Orthorhombic SnGe4 from first principles

The starting structure is that of Ge (Fd-3m), with 1/5 of the Ge replaced by Sn in one ordered arrangement.

Method
The DFT code relaxed the cell in r2SCAN, with the DFT code's soft PAW datasets, plane waves to 500 eV, Gaussian smearing of 0.1 eV. A copy was also relaxed with PBEsol and the machine-learned potential PET-OMat-S.

Computing times, on virtual CPUs of a shared Intel Xeon server
Method | k-points | One run
r2SCAN | 7×7×7 | 2.9 min on 2 CPUs
PBEsol | 7×7×7 | 4 min on 1 CPU
r2SCAN+rVV10 | 7×7×7 | 3 min on 1 CPU
HSE06 | 7×7×7 | 1.7 min on 16 CPUs
PET-OMat-S | n/a | under 1 s on 1 CPU
One run is the wall time to compute the 10-atom cell from scratch, at fixed geometry with those k-points, plus any analysis of its bands, orbitals and charges, which differs between methods.

The hardness isn't simulated, but is estimated as 0.151 times the shear modulus, by Teter's empirical rule. In tests on known covalent crystals, that was typically within 20% of the measured hardness, and at times 50% off. It leaves out the hardening of real samples by alloying, dopants and other defects.

Structure
The crystal is orthorhombic (Imma). Its primitive cell in extended XYZ format, in Å:
10
Lattice="4.1445 0 0 0 0 -4.141 2.0722 14.6759 2.0705" pbc="T T T"
Ge 1.036 3.876 0
Ge 3.108 0.687 -2.07
Ge 3.108 13.989 0
Ge 5.181 10.8 -2.07
Ge 5.181 9.418 0
Ge 3.108 8.031 0
Ge 3.108 6.645 -2.07
Ge 1.036 5.258 -2.07
Sn 3.108 2.285 0
Sn 3.108 12.391 -2.07

Stability
At 0 K, r2SCAN finds no imaginary vibration at the zone centre. In r2SCAN it is unstable against its elements.

Properties
Method | Formation energy (eV/atom) | Volume per atom (Å³) | Bulk modulus (GPa) | Vickers hardness estimate (GPa)
r2SCAN | 0.046 | 25.19 | n/a | n/a
PBEsol | 0.039 | 25.13 | 60 | 5.5
PET-OMat-S | 0.036 | 26.40 | 50 | 4.9

It has no band gap in r2SCAN, and the states at the Fermi level are mainly Ge p, Sn p and Ge s.

Experiment
The measured band gap is 0.3 eV at 295 K (Seifner et al., 2019; on samples of about this composition whose sites are disordered), while r2SCAN gives 0.00 eV.